Relaxed structures: Si5C

One point defect at a time was put into Si5C: Si vacancy (site 3 of 5); Si vacancy (site 4 of 5). The perfect cell has 24 atoms. Its lattice was held, and the atoms relaxed.

Si5C (C2/m), relaxed in PBE (Quantum ESPRESSO):
{"group": "C2/m", "cell": {"a": 18.794, "b": 3.594, "c": 6.399, "beta": 109.47}, "sites": [["C", "4i", 0.0165, 0.5, 0.8984], ["Si", "4i", 0.013, 0, 0.298], ["Si", "4i", 0.1255, 0.5, 0.9771], ["Si", "4i", 0.1433, 0, 0.4615], ["Si", "4i", 0.1761, 0.5, 0.6944], ["Si", "4i", 0.191, 0, 0.1767]]}

A neutral Si vacancy (site 3 of 5) in Si5C (C2/m), 24-atom cell, relaxed in PBE (Quantum ESPRESSO):
23
Lattice="0 7.1882 0 2.1558 -3.5941 -6.0252 -7.2863 -1.7971 -5.9339" pbc="T T T"
C -5.104 -3.597 -11.156
C -5.158 0.006 -11.132
Si -3.355 -3.583 -10.257
Si -3.388 -0.009 -10.334
Si -3.157 -3.578 -7.959
Si -3.163 -0.039 -8.03
Si -6.504 -1.746 -7.54
Si -6.497 1.731 -7.542
Si -0.882 -3.333 -7.353
Si -0.89 -0.263 -7.379
Si -4.179 1.771 -7.057
Si -4.23 -1.792 -7.01
C -6.981 0.001 -6.606
Si -0.996 0.045 -5.027
Si -0.987 3.567 -5.011
Si -4.152 1.795 -4.783
Si -4.144 5.393 -4.724
Si 1.249 0.052 -4.379
Si 1.259 3.55 -4.388
Si -1.893 5.401 -3.97
Si -2.032 1.811 -3.758
Si -1.821 5.391 -1.64
C -0.068 5.396 -0.783

A neutral Si vacancy (site 4 of 5) in Si5C (C2/m), 24-atom cell, relaxed in PBE (Quantum ESPRESSO):
23
Lattice="0 7.1882 0 2.1558 -3.5941 -6.0252 -7.2863 -1.7971 -5.9339" pbc="T T T"
C -5.123 -3.562 -11.094
C -5.165 -0.033 -11.14
Si -3.425 0.002 -10.262
Si -3.35 -3.588 -10.136
Si -3.215 -0.018 -7.947
Si -2.985 3.61 -7.747
Si -6.416 -1.821 -7.554
Si -6.465 1.814 -7.55
Si -1.013 -0.01 -7.09
Si -4.188 1.816 -6.966
Si -4.183 -1.815 -6.893
Si -0.734 3.597 -6.541
Si -1.03 -0.004 -4.798
Si -4.138 1.809 -4.663
Si 1.075 3.597 -4.551
Si -4.132 5.386 -4.606
Si 1.272 -0.003 -4.364
Si -1.893 2.036 -3.893
Si -1.895 5.159 -3.884
Si -1.767 1.786 -1.527
Si -1.8 5.398 -1.541
C 0.028 1.856 -0.751
C -0.013 5.334 -0.789
